Relaxed structures: Ir2Co2PtAl5

One point defect at a time was put into Ir2Co2PtAl5: Al vacancy (next to 6 Al, 3 Co, 3 Ir and 2 Pt); Pt-on-Ir antisite. The perfect cell has 30 atoms. Its lattice was held, and the atoms relaxed.

Ir2Co2PtAl5 (C2/m), relaxed in r2SCAN:
{"group": "C2/m", "cell": {"a": 13.186, "b": 4.052, "c": 5.142, "beta": 110.17}, "sites": [["Al", "2b", 0, 0.5, 0], ["Al", "4i", 0.0989, 0, 0.3865], ["Al", "4i", 0.2015, 0.5, 0.8062], ["Co", "4i", 0.0985, 0, 0.8953], ["Ir", "4i", 0.2011, 0.5, 0.2916], ["Pt", "2d", 0, 0.5, 0.5]]}

A neutral Al vacancy (next to 6 Al, 3 Co, 3 Ir and 2 Pt) in Ir2Co2PtAl5 (C2/m), 30-atom cell, relaxed in r2SCAN:
29
Lattice="1.6244 -4.0516 -4.8786 -6.5897 2.0257 0.2019 1.6244 8.1029 -4.8784" pbc="T T T"
Co 1.746 4.053 -9.189
Ir -1.179 4.046 -8.227
Al -2.684 6.095 -7.712
Pt -4.145 4.048 -7.113
Al 0.944 -0.019 -6.713
Al 0.944 4.07 -6.742
Ir -0.556 2.027 -6.218
Ir -0.544 6.1 -6.235
Al -1.967 -0.033 -5.695
Al -1.965 4.08 -5.711
Al -1.975 8.108 -5.715
Co -3.492 2.038 -5.223
Co -3.506 6.076 -5.222
Al 1.628 -2.08 -4.895
Al 1.617 2.024 -4.874
Al 1.606 6.14 -4.914
Co 0.185 -0.001 -4.336
Co 0.158 4.053 -4.327
Al -1.34 6.08 -3.857
Al -1.347 -1.989 -3.833
Al -1.335 1.982 -3.818
Ir -2.823 0.003 -3.337
Ir -2.786 4.05 -3.344
Al -4.303 2.022 -2.814
Al -4.304 6.061 -2.821
Pt 0.797 -2.005 -2.434
Pt -5.781 4.034 -2.223
Ir -2.158 2 -1.342
Co -5.098 2.014 -0.359

A neutral Al vacancy (next to 6 Al, 3 Co, 3 Ir and 2 Pt) in Ir2Co2PtAl5 (C2/m), 30-atom cell, relaxed in PBEsol (doubtful: it relaxed to a cell whose proportions differ from the given one's by over 8%):
29
Lattice="1.6397 -4.0367 -4.8685 -6.6072 2.0187 0.216 1.6393 8.0743 -4.8694" pbc="T T T"
Co 1.76 4.042 -9.162
Ir -1.172 4.035 -8.196
Al -2.682 6.079 -7.68
Pt -4.14 4.035 -7.084
Al 0.969 -0.021 -6.695
Al 0.962 4.058 -6.723
Ir -0.539 2.02 -6.206
Ir -0.529 6.088 -6.222
Al -1.957 -0.037 -5.678
Al -1.956 4.068 -5.691
Al -1.977 8.082 -5.693
Co -3.477 2.029 -5.206
Co -3.506 6.057 -5.198
Al 1.644 -2.082 -4.885
Al 1.634 2.015 -4.864
Al 1.617 6.132 -4.905
Co 0.198 -0.004 -4.327
Co 0.166 4.039 -4.314
Al -1.342 -1.98 -3.824
Al -1.322 1.969 -3.808
Al -1.335 6.061 -3.845
Ir -2.821 0.003 -3.318
Ir -2.782 4.034 -3.327
Al -4.306 2.013 -2.801
Al -4.314 6.037 -2.804
Pt 0.795 -1.986 -2.427
Pt 0.813 1.99 -2.418
Ir -2.151 1.985 -1.342
Co -5.107 2.008 -0.348

A neutral Pt-on-Ir antisite in Ir2Co2PtAl5 (C2/m), 30-atom cell, relaxed in r2SCAN:
30
Lattice="1.6244 -4.0516 -4.8786 -6.5897 2.0257 0.2019 1.6244 8.1029 -4.8784" pbc="T T T"
Co 1.78 4.054 -9.208
Ir -1.17 4.06 -8.206
Al -2.689 6.077 -7.695
Pt 2.426 2.021 -7.314
Pt 2.396 6.077 -7.3
Al 0.949 -0.003 -6.73
Al 0.939 4.048 -6.72
Ir -0.553 2.023 -6.222
Ir -0.564 6.095 -6.226
Al -1.971 -0.002 -5.741
Al -1.996 4.053 -5.71
Al -2.022 8.102 -5.693
Co -3.499 2.012 -5.216
Co -3.495 6.081 -5.231
Al 1.602 -2.028 -4.867
Al 1.617 6.08 -4.865
Al -4.964 4.051 -4.672
Co 0.183 -0.009 -4.339
Co 0.168 4.058 -4.333
Al -1.328 -2.052 -3.863
Al -1.311 2.051 -3.86
Al -1.352 6.08 -3.852
Pt -2.746 0 -3.365
Ir -2.784 4.044 -3.347
Al -4.308 2.027 -2.82
Al -4.287 6.077 -2.833
Pt -5.779 4.055 -2.222
Al -0.652 0.005 -1.824
Ir -2.189 2.009 -1.358
Co -5.114 2.037 -0.334

A neutral Pt-on-Ir antisite in Ir2Co2PtAl5 (C2/m), 30-atom cell, relaxed in PBEsol (doubtful: it relaxed to a cell whose proportions differ from the given one's by over 8%):
30
Lattice="1.6397 -4.0367 -4.8685 -6.6072 2.0187 0.216 1.6393 8.0743 -4.8694" pbc="T T T"
Co 1.802 4.039 -9.187
Ir -1.156 4.046 -8.176
Al -2.681 6.054 -7.67
Pt 2.448 2.014 -7.3
Pt 2.424 6.056 -7.289
Al 0.969 -0.002 -6.711
Al 0.961 4.034 -6.702
Ir -0.537 2.017 -6.209
Ir -0.545 6.073 -6.214
Al -1.967 0 -5.717
Al -1.99 4.039 -5.689
Al -2.015 8.073 -5.671
Co -3.492 2.005 -5.195
Co -3.488 6.059 -5.211
Al 1.616 -2.02 -4.859
Al 1.634 6.057 -4.857
Al -4.967 4.038 -4.648
Co 0.184 -0.008 -4.325
Co 0.172 4.044 -4.319
Al -1.32 -2.044 -3.851
Al -1.306 2.043 -3.849
Al -1.345 6.058 -3.842
Pt -2.753 0 -3.341
Ir -2.787 4.03 -3.328
Al -4.317 2.022 -2.806
Al -4.295 6.056 -2.817
Pt -5.79 4.042 -2.203
Al -0.645 0.005 -1.817
Ir -2.19 2.002 -1.355
Co -5.12 2.031 -0.323
